Relaxed structures: Ba4SnSiS8

In Ba4SnSiS8, every S atom was replaced by O, Se or Te. Each began in the structure of Ba4SnSiS8, and the atoms and the lattice relaxed within its symmetry.

Ba4SnSiS8 (Pm), relaxed in r2SCAN+rVV10:
{"group": "Pm", "cell": {"a": 6.81, "b": 6.853, "c": 8.887, "beta": 109.19}, "sites": [["Ba", "1a", 0.2085, 0, 0.0405], ["Ba", "1a", 0.2828, 0, 0.5787], ["Ba", "1b", 0.7097, 0.5, 0.4274], ["Ba", "1b", 0.7906, 0.5, 0.9544], ["S", "1a", 0.5683, 0, 0.3703], ["S", "1a", 0.624, 0, 0.9283], ["S", "1b", 0.3665, 0.5, 0.041], ["S", "1b", 0.4072, 0.5, 0.6462], ["S", "2c", 0.0057, 0.2557, 0.7306], ["S", "2c", 0.0171, 0.2683, 0.2763], ["Si", "1b", 0.21, 0.5, 0.7888], ["Sn", "1a", 0.7869, 0, 0.2105]]}

Ba4SnSiO8 (Pm), unstable to distortion according to a learned potential, relaxed in r2SCAN+rVV10:
{"group": "Pm", "cell": {"a": 5.9, "b": 6.062, "c": 7.581, "beta": 110.92}, "sites": [["Ba", "1a", 0.1667, 0, 0.0061], ["Ba", "1a", 0.3086, 0, 0.5791], ["Ba", "1b", 0.6954, 0.5, 0.436], ["Ba", "1b", 0.8198, 0.5, 0.9771], ["O", "1a", 0.5251, 0, 0.3395], ["O", "1a", 0.6241, 0, 0.9349], ["O", "1b", 0.3802, 0.5, 0.0211], ["O", "1b", 0.4272, 0.5, 0.6767], ["O", "2c", 0.0537, 0.285, 0.7331], ["O", "2c", 0.9751, 0.2521, 0.2807], ["Si", "1b", 0.2368, 0.5, 0.7898], ["Sn", "1a", 0.7584, 0, 0.2122]]}

Ba4SnSiSe8 (Pm), relaxed in PBEsol:
{"group": "Pm", "cell": {"a": 7.073, "b": 7.068, "c": 9.052, "beta": 108.8}, "sites": [["Ba", "1a", 0.2194, 0, 0.0486], ["Ba", "1a", 0.2676, 0, 0.5727], ["Ba", "1b", 0.724, 0.5, 0.4307], ["Ba", "1b", 0.7812, 0.5, 0.9488], ["Se", "1a", 0.5758, 0, 0.3829], ["Se", "1a", 0.6125, 0, 0.9153], ["Se", "1b", 0.3765, 0.5, 0.0557], ["Se", "1b", 0.4041, 0.5, 0.6334], ["Se", "2c", 0.0219, 0.2734, 0.2725], ["Se", "2c", 0.9993, 0.2482, 0.7346], ["Si", "1b", 0.212, 0.5, 0.7929], ["Sn", "1a", 0.7847, 0, 0.2051]]}

Ba4SnSiSe8 (Pm), relaxed in r2SCAN+rVV10:
{"group": "Pm", "cell": {"a": 7.113, "b": 7.143, "c": 9.137, "beta": 108.9}, "sites": [["Ba", "1a", 0.2164, 0, 0.0467], ["Ba", "1a", 0.2718, 0, 0.5746], ["Ba", "1b", 0.718, 0.5, 0.4286], ["Ba", "1b", 0.7842, 0.5, 0.9504], ["Se", "1a", 0.5752, 0, 0.3798], ["Se", "1a", 0.6163, 0, 0.9191], ["Se", "1b", 0.3743, 0.5, 0.0525], ["Se", "1b", 0.4053, 0.5, 0.6368], ["Se", "2c", 0.001, 0.2508, 0.7334], ["Se", "2c", 0.0198, 0.2704, 0.2733], ["Si", "1b", 0.2112, 0.5, 0.7918], ["Sn", "1a", 0.7855, 0, 0.2065]]}

Ba4SnSiTe8 (Pm), unstable to distortion according to a learned potential, relaxed in PBEsol:
{"group": "Pm", "cell": {"a": 7.636, "b": 7.612, "c": 9.416, "beta": 108.18}, "sites": [["Ba", "1a", 0.2356, 0, 0.0588], ["Ba", "1a", 0.2454, 0, 0.5627], ["Ba", "1b", 0.7409, 0.5, 0.4355], ["Ba", "1b", 0.7678, 0.5, 0.9417], ["Si", "1b", 0.2174, 0.5, 0.8002], ["Sn", "1a", 0.7782, 0, 0.1963], ["Te", "1a", 0.5908, 0, 0.4012], ["Te", "1a", 0.5969, 0, 0.8972], ["Te", "1b", 0.3923, 0.5, 0.0759], ["Te", "1b", 0.3974, 0.5, 0.6173], ["Te", "2c", 0.0211, 0.2729, 0.2633], ["Te", "2c", 0.9976, 0.2448, 0.7433]]}

Ba4SnSiTe8 (Pm), unstable to distortion according to a learned potential, relaxed in r2SCAN+rVV10:
{"group": "Pm", "cell": {"a": 7.727, "b": 7.703, "c": 9.509, "beta": 108.15}, "sites": [["Ba", "1a", 0.2335, 0, 0.0576], ["Ba", "1a", 0.2499, 0, 0.5644], ["Ba", "1b", 0.7363, 0.5, 0.4341], ["Ba", "1b", 0.7698, 0.5, 0.9425], ["Si", "1b", 0.2178, 0.5, 0.7996], ["Sn", "1a", 0.778, 0, 0.1973], ["Te", "1a", 0.5886, 0, 0.3971], ["Te", "1a", 0.599, 0, 0.9012], ["Te", "1b", 0.3914, 0.5, 0.0726], ["Te", "1b", 0.3995, 0.5, 0.6209], ["Te", "2c", 0.0011, 0.2475, 0.7428], ["Te", "2c", 0.017, 0.2698, 0.2636]]}

Ba4SnSiSe8 (Pm), held on the lattice of Ba4SnSiS8, relaxed in r2SCAN:
{"group": "Pm", "cell": {"a": 6.906, "b": 6.912, "c": 8.907, "beta": 108.81}, "sites": [["Ba", "1a", 0.2177, 0, 0.0465], ["Ba", "1a", 0.2753, 0, 0.5777], ["Ba", "1b", 0.7082, 0.5, 0.423], ["Ba", "1b", 0.7849, 0.5, 0.952], ["Se", "1a", 0.5778, 0, 0.3852], ["Se", "1a", 0.6227, 0, 0.9165], ["Se", "1b", 0.3695, 0.5, 0.0547], ["Se", "1b", 0.4055, 0.5, 0.6334], ["Se", "2c", 0.0323, 0.2751, 0.2779], ["Se", "2c", 0.989, 0.2457, 0.7289], ["Si", "1b", 0.2042, 0.5, 0.7882], ["Sn", "1a", 0.7916, 0, 0.2093]]}

Ba4SnSiSe8 (Pm), held on the lattice of Ba4SnSiS8, relaxed in PBEsol:
{"group": "Pm", "cell": {"a": 6.793, "b": 6.777, "c": 8.79, "beta": 108.94}, "sites": [["Ba", "1a", 0.2187, 0, 0.0474], ["Ba", "1a", 0.2723, 0, 0.5776], ["Ba", "1b", 0.7098, 0.5, 0.4221], ["Ba", "1b", 0.7845, 0.5, 0.9521], ["Se", "1a", 0.5785, 0, 0.3897], ["Se", "1a", 0.6234, 0, 0.9124], ["Se", "1b", 0.3691, 0.5, 0.0581], ["Se", "1b", 0.4055, 0.5, 0.6296], ["Se", "2c", 0.04, 0.2792, 0.2798], ["Se", "2c", 0.9816, 0.2413, 0.7273], ["Si", "1b", 0.202, 0.5, 0.7873], ["Sn", "1a", 0.7928, 0, 0.2095]]}

Ba4SnSiSe8 (Pm), held on the lattice of Ba4SnSiS8, relaxed in r2SCAN+rVV10:
{"group": "Pm", "cell": {"a": 6.81, "b": 6.853, "c": 8.887, "beta": 109.19}, "sites": [["Ba", "1a", 0.2149, 0, 0.0448], ["Ba", "1a", 0.2779, 0, 0.5802], ["Ba", "1b", 0.7034, 0.5, 0.4196], ["Ba", "1b", 0.7883, 0.5, 0.954], ["Se", "1a", 0.5768, 0, 0.3854], ["Se", "1a", 0.6265, 0, 0.9175], ["Se", "1b", 0.3671, 0.5, 0.054], ["Se", "1b", 0.4073, 0.5, 0.6338], ["Se", "2c", 0.0383, 0.2767, 0.2811], ["Se", "2c", 0.9829, 0.2439, 0.7255], ["Si", "1b", 0.201, 0.5, 0.7857], ["Sn", "1a", 0.7944, 0, 0.2117]]}
